Hg2Ga2S3Te (Pm)

This crystal was modelled from In2Ga2S3Te (Pm; itself made from InS by substitution) by replacing In by Hg.

The geometry is from r2SCAN (VASP, 450 eV cutoff) under symmetry constraints. Values from PBEsol (VASP) and the machine-learned potential PET-OMat-S follow a separate relaxation.

Computing times, on virtual CPUs of a shared Intel Xeon server
Method | k-points | One run
r2SCAN (VASP) | 9×10×4 | not given
r2SCAN (GPAW) | 9×10×4 | 4.4 min on 8 CPUs
PBEsol (VASP) | 9×10×4 | not given
r2SCAN+D4 (VASP) | 9×10×4 | not given
HSE06 (VASP) | 8×10×4 | not given
PET-OMat-S | n/a | under 1 s on 1 CPU
One run is the wall time to compute the 8-atom cell from scratch, at fixed geometry with those k-points, plus any analysis of its bands, orbitals and charges, which differs between methods. HSE06 (VASP) takes its exact exchange from every second k-point along each axis.

An atom moved by 1.0 Å as the cell relaxed, so its bonds may not be those that it was built with. The cell's proportions changed by 39% as it relaxed. A machine-learned potential finds that this structure, once disturbed, distorts and gains at least 27 meV per atom. The formation energy's elemental references include the S8 molecule. The density of states is a broadened average over interpolated bands, and can be 20% or more from the value at the Fermi level itself.

data_Hg2Ga2S3Te
_symmetry_space_group_name_H-M 'Pm'
_symmetry_Int_Tables_number 6
_cell_length_a 5.459
_cell_length_b 3.567
_cell_length_c 10.866
_cell_angle_alpha 90
_cell_angle_beta 102.54
_cell_angle_gamma 90
loop_
_atom_site_label
_atom_site_fract_x
_atom_site_fract_y
_atom_site_fract_z
S1 0.3878 0.5 0.8398
S2 0.2833 0 0.2638
S3 0.8102 0 0.6619
Ga1 0.0833 0.5 0.6528
Ga2 0.6675 0 0.8482
Hg1 0.1491 0.5 0.4326
Hg2 0.9433 0 0.0636
Te1 0.6755 0.5 0.2373

At 0 K, PET-OMat-S finds it unstable, with imaginary vibration at the zone centre (down to 36i cm⁻¹).

Property | Method and value
Formation energy (eV/atom) | r2SCAN gives −0.313, PBEsol gives −0.265, PET-OMat-S gives −0.240
Volume per atom (Å³) | r2SCAN gives 25.81, PBEsol gives 24.96, PET-OMat-S gives 27.15
Density of states at E_F (states/eV per atom) | r2SCAN gives 0.12, PBEsol gives 0.13

It has no band gap in r2SCAN, and the states at the Fermi level are mainly Te p and S p. It has none in HSE06 either. Local-orbital LDA in the program SIESTA disagrees on the volume per atom, giving 22.86 Å³.